Relaxed structures: MgCu2SiSeTe3

Biaxial strain was applied to MgCu2SiSeTe3 in the (001) plane. Positive strain is tensile. Indices refer to the conventional cell of the ordered crystal (Cm). On the tetragonal axes of the simpler crystal in which Se and Te aren't told apart, (001) is of the type {001}. The atoms and the rest of the lattice relaxed, so that the only stress is the imposed one.

MgCu2SiSeTe3 (Cm), relaxed in BLYP (VASP):
{"group": "Cm", "cell": {"a": 8.725, "b": 8.763, "c": 7.386, "beta": 125.55}, "sites": [["Cu", "4b", 0.4952, 0.261, 0.9873], ["Mg", "2a", 0.4715, 0, 0.4632], ["Se", "2a", 0.0955, 0, 0.2239], ["Si", "2a", 0.4996, 0.5, 0.4706], ["Te", "2a", 0.1298, 0.5, 0.2112], ["Te", "4b", 0.123, 0.2349, 0.7383]]}

MgCu2SiSeTe3 (Cm), relaxed in HISS (our DFT code):
{"group": "Cm", "cell": {"a": 8.505, "b": 8.546, "c": 7.131, "beta": 125.82}, "sites": [["Cu", "4b", 0.0045, 0.2373, 0.0112], ["Mg", "2a", 0.0293, 0.5, 0.5391], ["Se", "2a", 0.407, 0.5, 0.7735], ["Si", "2a", 0.0008, 0, 0.5291], ["Te", "2a", 0.3655, 0, 0.7882], ["Te", "4b", 0.3778, 0.2682, 0.2638]]}

MgCu2SiSeTe3 (Cm), +0.75% biaxial strain in the (001) plane, relaxed in HSE06 (our DFT code):
{"group": "Cm", "cell": {"a": 8.591, "b": 8.632, "c": 7.128, "beta": 126.26}, "sites": [["Cu", "4b", 0.4952, 0.2625, 0.9889], ["Mg", "2a", 0.4709, 0, 0.4609], ["Se", "2a", 0.0927, 0, 0.2245], ["Si", "2a", 0.4994, 0.5, 0.4709], ["Te", "2a", 0.1335, 0.5, 0.21], ["Te", "4b", 0.1229, 0.2321, 0.7381]]}

MgCu2SiSeTe3 (Cm), +0.75% biaxial strain in the (001) plane, relaxed in PBEsol (our DFT code):
{"group": "Cm", "cell": {"a": 8.547, "b": 8.543, "c": 7.039, "beta": 126.55}, "sites": [["Cu", "4b", 0.0048, 0.2378, 0.0106], ["Mg", "2a", 0.0315, 0.5, 0.5426], ["Se", "2a", 0.4106, 0.5, 0.7852], ["Si", "2a", 0.4992, 0.5, 0.5283], ["Te", "2a", 0.3702, 0, 0.7955], ["Te", "4b", 0.3731, 0.2657, 0.2535]]}

MgCu2SiSeTe3 (Cm), +0.75% biaxial strain in the (001) plane, relaxed in r2SCAN (our DFT code):
{"group": "Cm", "cell": {"a": 8.578, "b": 8.593, "c": 7.108, "beta": 126.35}, "sites": [["Cu", "4b", 0.4956, 0.2619, 0.9888], ["Mg", "2a", 0.4691, 0, 0.4592], ["Se", "2a", 0.0911, 0, 0.2196], ["Si", "2a", 0.0002, 0, 0.4711], ["Te", "2a", 0.131, 0.5, 0.2083], ["Te", "4b", 0.1251, 0.2338, 0.7422]]}

MgCu2SiSeTe3 (Cm), +0.75% biaxial strain in the (001) plane, relaxed in BLYP (VASP):
{"group": "Cm", "cell": {"a": 8.791, "b": 8.83, "c": 7.363, "beta": 125.99}, "sites": [["Cu", "4b", 0.0049, 0.2391, 0.0128], ["Mg", "2a", 0.0285, 0.5, 0.5367], ["Se", "2a", 0.405, 0.5, 0.7765], ["Si", "2a", 0.0004, 0, 0.5295], ["Te", "2a", 0.3699, 0, 0.7891], ["Te", "4b", 0.3768, 0.2655, 0.2612]]}

MgCu2SiSeTe3 (Cm), +0.75% biaxial strain in the (001) plane, relaxed in HISS (our DFT code):
{"group": "Cm", "cell": {"a": 8.568, "b": 8.609, "c": 7.107, "beta": 126.27}, "sites": [["Cu", "4b", 0.4953, 0.2626, 0.9888], ["Mg", "2a", 0.4708, 0, 0.4611], ["Se", "2a", 0.0926, 0, 0.2261], ["Si", "2a", 0.4992, 0.5, 0.4707], ["Te", "2a", 0.1347, 0.5, 0.2113], ["Te", "4b", 0.1224, 0.2313, 0.7367]]}

MgCu2SiSeTe3 (Cm), +1.5% biaxial strain in the (001) plane, relaxed in HSE06 (our DFT code):
{"group": "Cm", "cell": {"a": 8.655, "b": 8.696, "c": 7.103, "beta": 126.72}, "sites": [["Cu", "4b", 0.0048, 0.2377, 0.0111], ["Mg", "2a", 0.0292, 0.5, 0.5392], ["Se", "2a", 0.4079, 0.5, 0.776], ["Si", "2a", 0.0005, 0, 0.5292], ["Te", "2a", 0.3663, 0, 0.7905], ["Te", "4b", 0.3768, 0.2683, 0.2614]]}

MgCu2SiSeTe3 (Cm), +1.5% biaxial strain in the (001) plane, relaxed in PBEsol (our DFT code):
{"group": "Cm", "cell": {"a": 8.611, "b": 8.607, "c": 7.012, "beta": 127.04}, "sites": [["Cu", "4b", 0.0048, 0.238, 0.0105], ["Mg", "2a", 0.0315, 0.5, 0.5428], ["Se", "2a", 0.4111, 0.5, 0.7857], ["Si", "2a", 0.4992, 0.5, 0.5285], ["Te", "2a", 0.3701, 0, 0.796], ["Te", "4b", 0.3728, 0.2661, 0.2528]]}

MgCu2SiSeTe3 (Cm), +1.5% biaxial strain in the (001) plane, relaxed in r2SCAN (our DFT code):
{"group": "Cm", "cell": {"a": 8.641, "b": 8.657, "c": 7.083, "beta": 126.82}, "sites": [["Cu", "4b", 0.4955, 0.2616, 0.9887], ["Mg", "2a", 0.469, 0, 0.4592], ["Se", "2a", 0.0907, 0, 0.2191], ["Si", "2a", 0.0002, 0, 0.4709], ["Te", "2a", 0.1312, 0.5, 0.208], ["Te", "4b", 0.1254, 0.2333, 0.7428]]}

MgCu2SiSeTe3 (Cm), +1.5% biaxial strain in the (001) plane, relaxed in BLYP (VASP):
{"group": "Cm", "cell": {"a": 8.856, "b": 8.895, "c": 7.341, "beta": 126.42}, "sites": [["Cu", "4b", 0.4949, 0.2606, 0.987], ["Mg", "2a", 0.4715, 0, 0.4634], ["Se", "2a", 0.0946, 0, 0.2231], ["Si", "2a", 0.4997, 0.5, 0.4704], ["Te", "2a", 0.1304, 0.5, 0.2105], ["Te", "4b", 0.1234, 0.2341, 0.7394]]}

MgCu2SiSeTe3 (Cm), +1.5% biaxial strain in the (001) plane, relaxed in HISS (our DFT code):
{"group": "Cm", "cell": {"a": 8.632, "b": 8.673, "c": 7.083, "beta": 126.73}, "sites": [["Cu", "4b", 0.0048, 0.2376, 0.0113], ["Mg", "2a", 0.0291, 0.5, 0.5388], ["Se", "2a", 0.4079, 0.5, 0.7743], ["Si", "2a", 0.0008, 0, 0.5294], ["Te", "2a", 0.365, 0, 0.7891], ["Te", "4b", 0.3774, 0.2691, 0.2627]]}

MgCu2SiSeTe3 (Cm), +2.25% biaxial strain in the (001) plane, relaxed in HSE06 (our DFT code):
{"group": "Cm", "cell": {"a": 8.719, "b": 8.76, "c": 7.078, "beta": 127.19}, "sites": [["Cu", "4b", 0.4951, 0.2621, 0.9889], ["Mg", "2a", 0.4709, 0, 0.4609], ["Se", "2a", 0.0916, 0, 0.2235], ["Si", "2a", 0.4995, 0.5, 0.4706], ["Te", "2a", 0.1339, 0.5, 0.209], ["Te", "4b", 0.1234, 0.2312, 0.7392]]}

MgCu2SiSeTe3 (Cm), +2.25% biaxial strain in the (001) plane, relaxed in PBEsol (our DFT code):
{"group": "Cm", "cell": {"a": 8.674, "b": 8.67, "c": 6.985, "beta": 127.54}, "sites": [["Cu", "4b", 0.0049, 0.2381, 0.0105], ["Mg", "2a", 0.0316, 0.5, 0.5429], ["Se", "2a", 0.4115, 0.5, 0.7862], ["Si", "2a", 0.4992, 0.5, 0.5287], ["Te", "2a", 0.37, 0, 0.7966], ["Te", "4b", 0.3725, 0.2665, 0.2522]]}

MgCu2SiSeTe3 (Cm), +2.25% biaxial strain in the (001) plane, relaxed in r2SCAN (our DFT code):
{"group": "Cm", "cell": {"a": 8.705, "b": 8.721, "c": 7.058, "beta": 127.29}, "sites": [["Cu", "4b", 0.0046, 0.2386, 0.0113], ["Mg", "2a", 0.031, 0.5, 0.5408], ["Se", "2a", 0.4098, 0.5, 0.7813], ["Si", "2a", 0.4998, 0.5, 0.5293], ["Te", "2a", 0.3686, 0, 0.7924], ["Te", "4b", 0.3744, 0.2671, 0.2567]]}

MgCu2SiSeTe3 (Cm), +2.25% biaxial strain in the (001) plane, relaxed in BLYP (VASP):
{"group": "Cm", "cell": {"a": 8.922, "b": 8.961, "c": 7.322, "beta": 126.85}, "sites": [["Cu", "4b", 0.4946, 0.2602, 0.9866], ["Mg", "2a", 0.4716, 0, 0.4638], ["Se", "2a", 0.0942, 0, 0.2228], ["Si", "2a", 0.4997, 0.5, 0.4702], ["Te", "2a", 0.1305, 0.5, 0.2101], ["Te", "4b", 0.1237, 0.2337, 0.74]]}

MgCu2SiSeTe3 (Cm), +2.25% biaxial strain in the (001) plane, relaxed in HISS (our DFT code):
{"group": "Cm", "cell": {"a": 8.696, "b": 8.738, "c": 7.059, "beta": 127.2}, "sites": [["Cu", "4b", 0.4951, 0.2622, 0.9886], ["Mg", "2a", 0.4708, 0, 0.4612], ["Se", "2a", 0.0916, 0, 0.2252], ["Si", "2a", 0.4992, 0.5, 0.4704], ["Te", "2a", 0.1352, 0.5, 0.2104], ["Te", "4b", 0.1229, 0.2304, 0.7378]]}

MgCu2SiSeTe3 (Cm), +2.25% biaxial strain in the (001) plane, other dimensions held, relaxed in HSE06 (our DFT code):
{"group": "Cm", "cell": {"a": 8.719, "b": 8.76, "c": 7.208, "beta": 126.4}, "sites": [["Cu", "4b", 0.4949, 0.2617, 0.9879], ["Mg", "2a", 0.4716, 0, 0.4628], ["Se", "2a", 0.0922, 0, 0.2256], ["Si", "2a", 0.4991, 0.5, 0.4702], ["Te", "2a", 0.1348, 0.5, 0.211], ["Te", "4b", 0.1226, 0.2306, 0.7373]]}

MgCu2SiSeTe3 (Cm), +2.25% biaxial strain in the (001) plane, other dimensions held, relaxed in PBEsol (our DFT code):
{"group": "Cm", "cell": {"a": 8.674, "b": 8.67, "c": 7.121, "beta": 126.67}, "sites": [["Cu", "4b", 0.005, 0.2381, 0.0113], ["Mg", "2a", 0.0306, 0.5, 0.5407], ["Se", "2a", 0.4113, 0.5, 0.785], ["Si", "2a", 0.4997, 0.5, 0.5292], ["Te", "2a", 0.3696, 0, 0.7958], ["Te", "4b", 0.3729, 0.2671, 0.2533]]}

MgCu2SiSeTe3 (Cm), +2.25% biaxial strain in the (001) plane, other dimensions held, relaxed in r2SCAN (our DFT code):
{"group": "Cm", "cell": {"a": 8.705, "b": 8.721, "c": 7.189, "beta": 126.49}, "sites": [["Cu", "4b", 0.0048, 0.2387, 0.012], ["Mg", "2a", 0.0302, 0.5, 0.5391], ["Se", "2a", 0.4093, 0.5, 0.7796], ["Si", "2a", 0.0002, 0, 0.5295], ["Te", "2a", 0.368, 0, 0.7914], ["Te", "4b", 0.375, 0.2676, 0.258]]}

MgCu2SiSeTe3 (Cm), +2.25% biaxial strain in the (001) plane, other dimensions held, relaxed in BLYP (VASP):
{"group": "Cm", "cell": {"a": 8.922, "b": 8.961, "c": 7.442, "beta": 126.15}, "sites": [["Cu", "4b", 0.4946, 0.2596, 0.986], ["Mg", "2a", 0.472, 0, 0.4648], ["Se", "2a", 0.0948, 0, 0.2246], ["Si", "2a", 0.4996, 0.5, 0.47], ["Te", "2a", 0.1311, 0.5, 0.2115], ["Te", "4b", 0.1231, 0.2335, 0.7387]]}

MgCu2SiSeTe3 (Cm), +2.25% biaxial strain in the (001) plane, other dimensions held, relaxed in HISS (our DFT code):
{"group": "Cm", "cell": {"a": 8.696, "b": 8.738, "c": 7.187, "beta": 126.41}, "sites": [["Cu", "4b", 0.4951, 0.2618, 0.9878], ["Mg", "2a", 0.4714, 0, 0.4628], ["Se", "2a", 0.0921, 0, 0.2274], ["Si", "2a", 0.4989, 0.5, 0.4702], ["Te", "2a", 0.1363, 0.5, 0.2125], ["Te", "4b", 0.1221, 0.2298, 0.7358]]}
